Computed properties of Ca2Cl3F (Pmn21)

This crystal was modelled from CaF2 (Pnma) by replacing 75% of the F by Cl in an ordered pattern.

Method
Our DFT code relaxed the cell in r2SCAN, with our DFT code's soft PAW datasets, plane waves to 500 eV, Gaussian smearing of 0.02 eV. That geometry also served for the hybrid HSE06 (VASP). A copy was also relaxed with PBEsol (our DFT code) and the machine-learned potential PET-MAD-S 1.6.

Computing times, on virtual CPUs of a shared AMD EPYC server
Method | k-points | One run
r2SCAN (our DFT code) | 5×8×4 | 2.3 min on 1 CPU
PBEsol (our DFT code) | 5×8×4 | 92 s on 1 CPU
HSE06 (VASP) | 3×4×2 | not given
HSE06+BSE (VASP) | 4×6×3 | not given
PET-MAD-S 1.6 | n/a | under 1 s on 1 CPU
One run is the wall time to compute the 12-atom cell from scratch, at fixed geometry with those k-points, plus any analysis of its bands, orbitals and charges, which differs between methods. The time of a method with +BSE in its name includes its semilocal bands and screening, but not the run whose gap it borrows.

The cell's proportions changed by 22% as it relaxed.

Structure
data_Ca2Cl3F
_symmetry_space_group_name_H-M 'Pmn21'
_symmetry_Int_Tables_number 31
_cell_length_a 3.906
_cell_length_b 7.002
_cell_length_c 9.357
_cell_angle_alpha 90
_cell_angle_beta 90
_cell_angle_gamma 90
loop_
_atom_site_label
_atom_site_fract_x
_atom_site_fract_y
_atom_site_fract_z
Cl1 0 0.0891 0.5745
F1 0 0.6192 0.9623
Cl2 0 0.2835 0.2058
Cl3 0 0.753 0.3412
Ca1 0 0.9388 0.8644
Ca2 0 0.4806 0.5518

Stability
At 0 K, r2SCAN finds no imaginary vibration at the zone centre, though PET-MAD-S 1.6 finds a vibration that is very soft or unstable.

Properties
Property | r2SCAN | HSE06 | PBEsol | PET-MAD-S 1.6
Band gap (eV) | 5.32 | 6.35 | 4.64 | n/a
Formation energy (eV/atom) | −3.051 | n/a | −2.785 | −3.063
Volume per atom (Å³) | 21.32 | n/a | 20.70 | 21.39
Mean static permittivity | 9.3 | n/a | 10.1 | n/a
Bulk modulus (GPa) | n/a | n/a | 31 | 30
Harmonic-mean electron mass (m_e) | 0.944 | n/a | 0.899 | n/a

In r2SCAN the gap is indirect; the valence edge is mainly Cl p; the conduction edge is mainly Ca d. Excitons were added by the Bethe-Salpeter equation (HSE06+BSE, in VASP), on PBEsol bands moved rigidly to the gap of HSE06. In tests, such excitons' binding energies lay up to 35% above those of published calculations. The ions are held still. In a polar crystal their screening weakens the real binding, at times severalfold if it is well under 1 eV. The equation's k-mesh and limited bands can put its refractive index 5% off, or 10% near the absorption edge. HSE06's gap is often 1 to 3 eV too narrow in a wide-gap crystal, and about 1 eV in a thin film, which puts the excitons too low by as much, and an index up to 15% too high. In HSE06+BSE, the lowest direct exciton's binding energy is 0.99 eV and the mean refractive index at 589 nm is 1.84. The binding energy counts from the smallest direct gap, and that exciton is dark or weak.